Relaxed structures: Ba2GeP2

In Ba2GeP2, one Ge atom in 8 was replaced by Al, In or Sn. All runs used one cell of 40 atoms, in which the atoms and the lattice relaxed.

Ba2GeP2 (P21/c), relaxed in HSE06:
{"group": "P2_1/c", "cell": {"a": 8.606, "b": 9.567, "c": 7.529, "beta": 106.19}, "sites": [["Ba", "4e", 0.0076, 0.14, 0.2608], ["Ba", "4e", 0.4793, 0.6635, 0.1001], ["Ge", "4e", 0.3578, 0.029, 0.9729], ["P", "4e", 0.2379, 0.5975, 0.6573], ["P", "4e", 0.2452, 0.097, 0.6736]]}

Ba2GeP2 (P21/c), relaxed in PBEsol:
{"group": "P2_1/c", "cell": {"a": 8.478, "b": 9.414, "c": 7.435, "beta": 106.03}, "sites": [["Ba", "4e", 0.0069, 0.1421, 0.2596], ["Ba", "4e", 0.4792, 0.662, 0.0995], ["Ge", "4e", 0.3555, 0.0332, 0.9749], ["P", "4e", 0.2358, 0.5998, 0.6605], ["P", "4e", 0.2441, 0.0975, 0.6686]]}

Al substituting for Ge in Ba2GeP2 (P21/c), 1 in 8, spin-polarized, relaxed in HSE06:
40
Lattice="6.54 -0.0054 7.2369 -2.0868 9.5574 7.2256 -2.092 -9.5729 7.2446" pbc="T T T"
Ba -0.44 1.347 1.878
P 0.693 -3.847 4.759
P 0.694 0.976 4.852
Ba -1.521 -6.12 5.5
Ba -1.513 3.422 5.498
Ba 2.634 3.225 6.504
Al 0.921 0.152 6.948
Ge 3.336 -0.089 7.505
Ba 1.857 -3.214 7.972
P -0.401 -0.975 8.408
P -0.349 8.609 8.368
P -0.318 -5.708 8.49
P -0.312 3.814 8.494
Ba -2.557 1.302 9.117
P 3.78 -0.949 9.572
P 3.778 3.837 9.71
Ba 1.566 -8 10.139
Ba 1.593 1.555 10.166
Ge 0.015 -5.064 10.658
Ge 0.026 4.491 10.657
Ge 2.362 5.043 11.047
Ge 2.349 -4.512 11.054
Ba 0.762 -1.58 11.578
Ba 0.817 7.994 11.574
P -1.407 -3.877 12.006
P -1.377 0.919 12.117
Ba 4.86 -1.375 12.542
P 2.686 -3.868 13.224
P 2.706 5.696 13.209
P 2.739 -8.656 13.336
P 2.711 0.917 13.335
Ba 0.524 3.212 13.752
Ge -1.034 0.257 14.278
Ge 1.298 -0.29 14.676
Ba -0.243 -3.243 15.206
Ba 3.899 -3.449 16.214
Ba 3.917 6.093 16.184
P 1.636 -0.944 16.842
P 1.688 3.845 16.945
Ba 2.847 -1.362 19.829

Al substituting for Ge in Ba2GeP2 (P21/c), 1 in 8, spin-polarized, relaxed in PBEsol:
40
Lattice="6.4519 -0.0057 7.1574 -2.0469 9.4043 7.135 -2.0516 -9.4199 7.1544" pbc="T T T"
Ba -0.439 1.348 1.838
P 0.66 -3.766 4.725
P 0.701 0.969 4.753
Ba -1.497 -6.044 5.423
Ba -1.49 3.347 5.42
Ba 2.6 3.184 6.434
Al 0.901 0.186 6.877
Ge 3.309 -0.109 7.409
Ba 1.842 -3.169 7.868
P -0.405 -0.971 8.339
P -0.355 8.452 8.292
P -0.302 -5.616 8.35
P -0.296 3.747 8.353
Ba -2.515 1.307 8.998
P 3.737 -0.939 9.498
P 3.758 3.753 9.573
Ba 1.55 -7.887 10.023
Ba 1.58 1.513 10.045
Ge 0.004 -5.022 10.543
Ge 0.013 4.378 10.54
Ge 2.353 -4.4 10.908
Ge 2.363 4.999 10.902
Ba 0.774 -1.542 11.437
Ba 0.819 7.879 11.438
P -1.396 -3.794 11.884
P -1.339 0.907 11.931
Ba 4.814 -1.379 12.408
P 2.741 -8.501 13.145
P 2.662 -3.807 13.104
P 2.681 5.602 13.086
P 2.712 0.92 13.152
Ba 0.532 3.173 13.59
Ge -1.024 0.289 14.115
Ge 1.322 -0.324 14.49
Ba -0.221 -3.207 15.018
Ba 3.862 -3.38 16.031
Ba 3.881 6.012 16
P 1.632 -0.934 16.678
P 1.707 3.759 16.717
Ba 2.835 -1.365 19.601

Al substituting for Ge in Ba2GeP2 (P21/c), 1 in 8, spin-polarized, relaxed in r2SCAN:
40
Lattice="6.5547 -0.0057 7.254 -2.0853 9.587 7.2366 -2.0916 -9.6041 7.2575" pbc="T T T"
Ba -0.439 1.362 1.88
P 0.695 -3.856 4.766
P 0.693 0.965 4.863
Ba -1.518 -6.153 5.512
Ba -1.511 3.423 5.509
Ba 2.635 3.236 6.518
Al 0.931 0.145 6.961
Ge 3.345 -0.091 7.516
Ba 1.872 -3.227 7.986
P -0.396 -0.979 8.423
P -0.344 8.632 8.379
P -0.319 -5.713 8.509
P -0.311 3.839 8.512
Ba -2.555 1.319 9.134
P 3.797 -0.941 9.588
P 3.791 3.846 9.735
Ba 1.567 -8.028 10.161
Ba 1.596 1.558 10.187
Ge 0.018 -5.086 10.683
Ge 0.029 4.501 10.681
Ge 2.364 -4.521 11.072
Ge 2.375 5.064 11.066
Ba 0.777 -1.585 11.597
Ba 0.831 8.02 11.592
P -1.402 -3.886 12.025
P -1.377 0.907 12.141
Ba 4.872 -1.393 12.566
P 2.704 -3.897 13.249
P 2.721 5.702 13.233
P 2.751 -8.683 13.362
P 2.723 0.923 13.363
Ba 0.526 3.221 13.779
Ge -1.031 0.261 14.308
Ge 1.313 -0.297 14.698
Ba -0.227 -3.255 15.232
Ba 3.911 -3.451 16.245
Ba 3.93 6.121 16.215
P 1.654 -0.933 16.871
P 1.701 3.85 16.98
Ba 2.861 -1.38 19.865

In substituting for Ge in Ba2GeP2 (P21/c), 1 in 8, spin-polarized, relaxed in HSE06:
40
Lattice="6.5588 -0.0032 7.2706 -2.0683 9.5491 7.2404 -2.1111 -9.5937 7.287" pbc="T T T"
Ba -0.427 1.363 1.841
P 0.705 1.046 4.737
P 0.69 -3.847 4.774
Ba -1.518 -6.115 5.52
Ba -1.501 3.422 5.505
Ba 2.676 3.243 6.512
In 0.866 0.246 7.035
Ge 3.434 -0.161 7.52
Ba 1.85 -3.22 8.024
P -0.329 8.598 8.368
P -0.312 -5.721 8.532
P -0.504 -1.099 8.548
P -0.288 3.771 8.532
Ba -2.568 1.265 9.175
P 3.826 -0.95 9.62
P 3.79 3.828 9.751
Ba 1.567 -8.01 10.182
Ba 1.643 1.543 10.259
Ge 0.009 -5.086 10.706
Ge 0.045 4.472 10.695
Ge 2.346 -4.522 11.103
Ge 2.378 5.04 11.088
Ba 0.75 -1.605 11.647
Ba 0.826 7.996 11.592
P -1.411 -3.906 12.064
P -1.362 0.912 12.181
Ba 4.863 -1.402 12.59
P 2.725 5.702 13.247
P 2.691 -3.885 13.279
P 2.751 -8.666 13.391
P 2.736 0.895 13.415
Ba 0.548 3.198 13.812
Ge -1.026 0.239 14.339
Ge 1.308 -0.319 14.744
Ba -0.247 -3.27 15.277
Ba 3.953 6.071 16.234
Ba 3.889 -3.493 16.294
P 1.629 -0.973 16.914
P 1.713 3.831 17.011
Ba 2.872 -1.384 19.902

In substituting for Ge in Ba2GeP2 (P21/c), 1 in 8, spin-polarized, relaxed in PBEsol:
40
Lattice="6.4664 -0.0025 7.1886 -2.0274 9.3971 7.1488 -2.0714 -9.4416 7.1951" pbc="T T T"
Ba -0.432 1.361 1.797
P 0.717 1.035 4.643
P 0.655 -3.767 4.738
Ba -1.496 -6.041 5.444
Ba -1.48 3.346 5.432
Ba 2.641 3.203 6.443
In 0.84 0.295 6.97
Ge 3.406 -0.218 7.402
Ba 1.831 -3.175 7.916
P -0.336 8.444 8.29
P -0.297 -5.632 8.39
P -0.273 3.705 8.388
P -0.502 -1.092 8.469
Ba -2.522 1.271 9.053
P 3.775 -0.931 9.546
P 3.766 3.743 9.613
Ba 1.557 -7.896 10.063
Ba 1.627 1.5 10.137
Ge -0.004 -5.048 10.59
Ge 0.03 4.363 10.575
Ge 2.375 4.997 10.941
Ge 2.347 -4.41 10.955
Ba 0.822 7.885 11.449
Ba 0.763 -1.566 11.503
P -1.402 -3.823 11.938
P -1.323 0.901 11.992
Ba 4.817 -1.399 12.456
P 2.696 5.615 13.122
P 2.744 -8.507 13.199
P 2.665 -3.821 13.156
P 2.735 0.902 13.232
Ba 0.554 3.163 13.646
Ge -1.016 0.275 14.175
Ge 1.331 -0.354 14.554
Ba -0.229 -3.235 15.083
Ba 3.911 5.997 16.045
Ba 3.845 -3.429 16.109
P 1.625 -0.965 16.745
P 1.732 3.749 16.78
Ba 2.853 -1.382 19.669

In substituting for Ge in Ba2GeP2 (P21/c), 1 in 8, spin-polarized, relaxed in r2SCAN:
40
Lattice="6.5711 -0.0058 7.285 -2.0692 9.5752 7.2485 -2.1102 -9.6235 7.3005" pbc="T T T"
Ba -0.428 1.379 1.839
P 0.7 1.026 4.745
P 0.691 -3.857 4.78
Ba -1.516 -6.147 5.532
Ba -1.501 3.42 5.515
Ba 2.672 3.25 6.524
In 0.875 0.245 7.052
Ge 3.449 -0.181 7.523
Ba 1.864 -3.234 8.035
P -0.327 8.618 8.376
P -0.315 -5.723 8.549
P -0.291 3.795 8.544
P -0.499 -1.106 8.561
Ba -2.562 1.281 9.189
P 3.841 -0.941 9.636
P 3.8 3.832 9.771
Ba 1.561 -8.037 10.202
Ba 1.644 1.543 10.275
Ge 0.012 -5.104 10.73
Ge 0.044 4.475 10.716
Ge 2.36 -4.532 11.12
Ge 2.388 5.058 11.101
Ba 0.836 8.016 11.607
Ba 0.767 -1.609 11.665
P -1.407 -3.913 12.083
P -1.365 0.897 12.201
Ba 4.881 -1.418 12.616
P 2.707 -3.914 13.303
P 2.738 5.702 13.267
P 2.761 -8.69 13.416
P 2.744 0.897 13.438
Ba 0.547 3.204 13.834
Ge -1.025 0.238 14.365
Ge 1.32 -0.327 14.765
Ba -0.235 -3.285 15.301
Ba 3.895 -3.497 16.324
Ba 3.962 6.094 16.26
P 1.644 -0.964 16.941
P 1.721 3.832 17.041
Ba 2.879 -1.405 19.935

Sn substituting for Ge in Ba2GeP2 (P21/c), 1 in 8, relaxed in HSE06:
40
Lattice="6.544 0.0134 7.2652 -2.0608 9.5802 7.2543 -2.1125 -9.5998 7.2652" pbc="T T T"
Ba -0.47 1.35 1.846
P 0.674 -3.855 4.77
P 0.673 0.971 4.763
Ba -1.522 -6.127 5.517
Ba -1.497 3.453 5.517
Ba 2.67 3.276 6.521
Sn 0.967 0.383 7.132
Ge 3.477 -0.333 7.441
Ba 1.83 -3.229 7.998
P -0.339 8.643 8.375
P -0.332 -5.731 8.525
P -0.497 -1.089 8.461
P -0.301 3.826 8.538
Ba -2.566 1.294 9.171
P 3.78 -0.925 9.628
P 3.787 3.871 9.762
Ba 1.553 -8.016 10.163
Ba 1.641 1.593 10.257
Ge 0.005 -5.076 10.691
Ge 0.038 4.516 10.697
Ge 2.341 -4.515 11.085
Ge 2.37 5.084 11.094
Ba 0.764 -1.582 11.621
Ba 0.803 8.028 11.598
P -1.411 -3.879 12.041
P -1.359 0.936 12.166
Ba 4.903 -1.353 12.606
P 2.691 -3.861 13.253
P 2.716 5.743 13.257
P 2.722 -8.649 13.371
P 2.744 0.934 13.412
Ba 0.546 3.225 13.81
Ge -1.026 0.273 14.329
Ge 1.311 -0.293 14.722
Ba -0.258 -3.231 15.258
Ba 3.87 -3.47 16.267
Ba 3.917 6.122 16.252
P 1.636 -0.944 16.892
P 1.706 3.853 17.012
Ba 2.856 -1.337 19.88

Sn substituting for Ge in Ba2GeP2 (P21/c), 1 in 8, relaxed in PBEsol:
40
Lattice="6.4513 0.0098 7.1863 -2.0241 9.4199 7.1642 -2.074 -9.4451 7.1831" pbc="T T T"
Ba -0.469 1.349 1.806
P 0.644 -3.772 4.739
P 0.675 0.961 4.669
Ba -1.5 -6.05 5.446
Ba -1.477 3.372 5.445
Ba 2.639 3.237 6.449
Sn 0.938 0.414 7.06
Ge 3.449 -0.367 7.341
Ba 1.809 -3.19 7.903
P -0.353 8.477 8.297
P -0.32 -5.644 8.392
P -0.5 -1.086 8.393
P -0.288 3.749 8.4
Ba -2.524 1.292 9.057
P 3.728 -0.917 9.552
P 3.759 3.773 9.628
Ba 1.537 -7.904 10.053
Ba 1.62 1.541 10.147
Ge -0.009 -5.038 10.583
Ge 0.023 4.393 10.587
Ge 2.34 -4.404 10.945
Ge 2.367 5.036 10.949
Ba 0.769 -1.546 11.487
Ba 0.802 7.906 11.456
P -1.404 -3.798 11.924
P -1.327 0.919 11.99
Ba 4.847 -1.353 12.472
P 2.665 -3.794 13.138
P 2.687 5.648 13.136
P 2.712 -8.493 13.191
P 2.739 0.934 13.24
Ba 0.549 3.181 13.652
Ge -1.021 0.302 14.177
Ge 1.327 -0.335 14.541
Ba -0.244 -3.201 15.077
Ba 3.821 -3.411 16.095
Ba 3.876 6.036 16.07
P 1.626 -0.943 16.733
P 1.719 3.761 16.791
Ba 2.833 -1.345 19.659

Sn substituting for Ge in Ba2GeP2 (P21/c), 1 in 8, relaxed in r2SCAN:
40
Lattice="6.5563 0.0137 7.2823 -2.0605 9.6105 7.2679 -2.1124 -9.6297 7.2783" pbc="T T T"
Ba -0.468 1.368 1.847
P 0.677 -3.861 4.778
P 0.67 0.956 4.769
Ba -1.516 -6.158 5.527
Ba -1.493 3.451 5.53
Ba 2.67 3.291 6.537
Sn 0.968 0.387 7.149
Ge 3.488 -0.333 7.454
Ba 1.843 -3.241 8.012
P -0.337 8.667 8.388
P -0.334 -5.732 8.544
P -0.493 -1.098 8.478
P -0.306 3.858 8.558
Ba -2.561 1.311 9.188
P 3.794 -0.914 9.645
P 3.797 3.875 9.787
Ba 1.55 -8.042 10.184
Ba 1.638 1.598 10.281
Ge 0.008 -5.095 10.716
Ge 0.038 4.523 10.727
Ge 2.355 -4.525 11.103
Ge 2.382 5.108 11.11
Ba 0.78 -1.585 11.644
Ba 0.817 8.054 11.619
P -1.407 -3.887 12.061
P -1.361 0.924 12.191
Ba 4.914 -1.37 12.632
P 2.708 -3.888 13.278
P 2.734 5.744 13.282
P 2.73 -8.671 13.399
P 2.753 0.94 13.441
Ba 0.548 3.236 13.838
Ge -1.025 0.279 14.36
Ge 1.322 -0.296 14.748
Ba -0.247 -3.241 15.288
Ba 3.876 -3.473 16.302
Ba 3.927 6.154 16.284
P 1.65 -0.93 16.925
P 1.716 3.86 17.048
Ba 2.865 -1.353 19.919
